Magnetic moments of La2Ni2ZnB2 (C2/c)

The starting structure is that of La2Os2AlB2 (C2/c), with Os replaced by Ni, and Al replaced by Zn.

VASP relaxed the atoms and the lattice in PBE, with PBE PAW potentials (B, Ni_pv, Zn, La), a 520 eV cutoff, Gaussian smearing of 0.1 eV and 5×5×3 k-points along the computed cell's own vectors. The spins are collinear and spin–orbit coupling is left out, so no moment has an orbital part. An atom's moment is the part within a sphere round it, so the atoms' moments needn't add up to the cell's.

Computing times, on virtual CPUs of a shared Intel Xeon server
Method | k-points | Work | Runs | Total CPU time
PBE (VASP) | 5×5×3 | 1 cell of 28 atoms, relaxed | 8 | 47 h
A total includes any relaxation, mostly from another method's geometry, and further runs for band edges, spin states, other properties or references, whose cells and meshes can differ.

The PBE formation energy is against the pure elements, each relaxed by the same method, and has no fitted corrections. In a test on known compounds, such values lay typically 0.05 eV per atom from measured enthalpies, and over 0.18 in one case of ten. It doesn't show whether the crystal is stable against other compounds.

Property | Method and value
Net spin moment of the 28-atom cell | PBE gives 0.00 μB
Formation energy | PBE gives −0.196 eV/atom
Volume | PBE gives 16.10 Å³ per atom

In PBE the state given has no atom with a moment of 0.1 μB or more, and no gap or one of under 0.1 eV. Its spins started with sizes of 1.5 μB on Ni. The crystal was first relaxed from a start with parallel spins, and two other patterns of signs were then tried at that geometry. Both ended with much the same moments as the first. An order that wasn't tried may lie lower. The relaxation kept the symmetry of the atoms and their starting spins. Any distortions of under 0.02 Å were then averaged out.

The crystal is monoclinic, C2/c (No. 15), with a = 16.431 Å, b = 5.919 Å, c = 10.251 Å, β = 115.2°. These and the sites are of the conventional cell, and the computed one has 28 atoms.

Element | Site | Position | Spin moment in PBE (μB)
B | 8f | 0.1106, 0.3863, 0.4367 | 0.00
B | 8f | 0.3139, 0.3953, 0.1269 | 0.00
Ni | 8f | 0.0820, 0.0773, 0.3746 | 0.00
Ni | 8f | 0.1779, 0.3363, 0.0107 | 0.00
Zn | 8f | 0.0733, 0.0979, 0.1102 | 0.00
La | 8f | 0.2470, 0.3442, 0.3489 | 0.00
La | 8f | 0.0523, 0.6063, 0.1610 | 0.00